Orthorhombic MnB12C2 from first principles

The starting structure is that of MgB12C2 (Imma), with Mg replaced by Mn.

Method
VASP relaxed the atoms and the lattice in PBE, with PBE PAW potentials (B, C, Mn_pv), a 520 eV cutoff, Gaussian smearing of 0.1 eV and 6×6×6 k-points along the computed cell's own vectors. The spins are collinear and spin–orbit coupling is left out, so no moment has an orbital part. An atom's moment is the part within a sphere round it, so the atoms' moments needn't add up to the cell's. In a test, such moments on V to Ni lay typically 0.2 to 0.4 μB from measured ordered moments. In a test, a search of spin orders like the one below ended with antiparallel spins for three in four known antiferromagnets, and with parallel ones for seven in eight ferromagnets.

Computing times, on virtual CPUs of a shared Intel Xeon server
Method | k-points | Work | Runs | Total CPU time
PBE (VASP) | 6×6×6 | 1 cell of 30 atoms, relaxed | 11 | 6 h
A total includes any relaxation, mostly from another method's geometry, and further runs for band edges, spin states, other properties or references, whose cells and meshes can differ.

The PBE formation energy is against the pure elements, each relaxed by the same method, and has no fitted corrections. In a test on known compounds, such values lay typically 0.05 eV per atom from measured enthalpies, and over 0.18 in one case of ten. It doesn't show whether the crystal is stable against other compounds.

Results
Property | Method and value
Net spin moment of the 30-atom cell | PBE gives 0.00 μB
Formation energy | PBE gives −0.047 eV/atom
Volume | PBE gives 7.27 Å³ per atom

In PBE the state given has antiparallel spins that cancel, and a gap at the computed k-points. Its spins started with sizes of 4 μB on Mn. The crystal was first relaxed from a start with parallel spins, and one other pattern of signs was then tried at that geometry. That lay 98 meV per atom of Mn below the first state, so it was relaxed in its turn and is the one given. The first had parallel spins, with a net moment of 10.00 μB for this cell. An order that wasn't tried may lie lower. The relaxation kept the symmetry of the atoms and their starting spins. Any distortions of under 0.02 Å were then averaged out.

Structure
The crystal is orthorhombic (Imma). Its 30-atom cell in fractional coordinates:
a, b, c = 6.9, 6.9, 6.9 Å; α, β, γ = 131.99°, 89.45°, 109.91°
B 0.5341 0.2102 0.8473
B 0.588 0.1821 0.406
B 0.0964 0.9989 0.7747
B 0.1371 0.7898 0.8239
B 0.4659 0.3132 0.6761
B 0.8629 0.2102 0.1761
B 0.7242 0.9989 0.4025
B 0.412 0.8179 0.594
B 0.4659 0.7898 0.1527
B 0.3131 0.9798 0.3333
B 0.2758 0.0011 0.5975
B 0.8535 0.0202 0.8333
B 0.8629 0.6868 0.6527
B 0.7239 0.8179 0.906
B 0.2758 0.6783 0.2747
B 0.5341 0.6868 0.3239
B 0.7242 0.3217 0.7253
B 0.0964 0.3217 0.0975
B 0.9036 0.6783 0.9025
B 0.2761 0.1821 0.094
B 0.6869 0.0202 0.6667
B 0.9036 0.0011 0.2253
B 0.1465 0.9798 0.1667
B 0.1371 0.3132 0.3473
C 0.7087 0.3719 0.3368
C 0.4649 0.6281 0.8368
C 0.5351 0.3719 0.1632
C 0.2913 0.6281 0.6632
Mn 0.0948 0.3448 0.75
Mn 0.9052 0.6552 0.25

Spin moments in μB, in the same order of atoms:
PBE: −0.01 −0.03 0.00 0.01 0.01 −0.01 0.00 0.03 0.01 0.00 0.00 0.00 −0.01 0.03 0.00 −0.01 0.00 0.00 0.00 −0.03 0.00 0.00 0.00 0.01 −0.02 0.02 −0.02 0.02 4.17 −4.17